Crystal record: ReMo2S3Se3 (P3m1)

This crystal was derived from NbW2S3Se3 (P3m1; itself made from WS2 by substitution) by replacing W by Mo, then replacing Nb by Re.

r2SCAN+D3(BJ): meta-GGA DFT (VASP), gave the structure

Computing times, on virtual CPUs of a shared Intel Xeon server
Method | k-points | One run
r2SCAN+D3(BJ) (VASP) | 10×10×2 | not given
r2SCAN+D3(BJ) (GPAW) | 10×10×2 | 10 min on 8 CPUs
SCAN (VASP) | 10×10×2 | not given
v2-sregTM (VASP) | 10×10×2 | not given
One run is the wall time to compute the 9-atom cell from scratch, at fixed geometry with those k-points, plus any analysis of its bands, orbitals and charges, which differs between methods.

The formation energy's elemental references include the S8 molecule. The density of states is a broadened average over interpolated bands, and can be 20% or more from the value at the Fermi level itself.

The crystal is trigonal (P3m1). Its primitive cell in fractional coordinates:
a, b, c = 3.237, 3.237, 18.821 Å; α, β, γ = 90°, 90°, 120°
S 0 0 0.7503
S 0.6667 0.3333 0.9087
S 0.3333 0.6667 0.4211
Se 0 0 0.5815
Se 0.6667 0.3333 0.0793
Se 0.3333 0.6667 0.2503
Re 0.3333 0.6667 0.6731
Mo 0 0 0.9894
Mo 0.6667 0.3333 0.3403

Property | r2SCAN+D3(BJ)
Formation energy (eV/atom) | −0.681
Volume per atom (Å³) | 18.97
Density of states at E_F (states/eV per atom) | 0.44

It has no band gap in r2SCAN+D3(BJ), and the states at the Fermi level are mainly Re d.